Relaxed structures: Mn5Ga

In Mn5Ga, every Mn atom was replaced by Ti, Cu or Re. Each began in the structure of Mn5Ga, and the atoms and the lattice relaxed within its symmetry.

Re5Ga (Cmmm), held on the lattice of Mn5Ga, relaxed in PBEsol:
{"group": "Cmmm", "cell": {"a": 3.817, "b": 9.155, "c": 3.816}, "sites": [["Ga", "2c", 0, 0.5, 0.5], ["Re", "2a", 0, 0, 0], ["Re", "4i", 0, 0.3362, 0], ["Re", "4j", 0, 0.1643, 0.5]]}
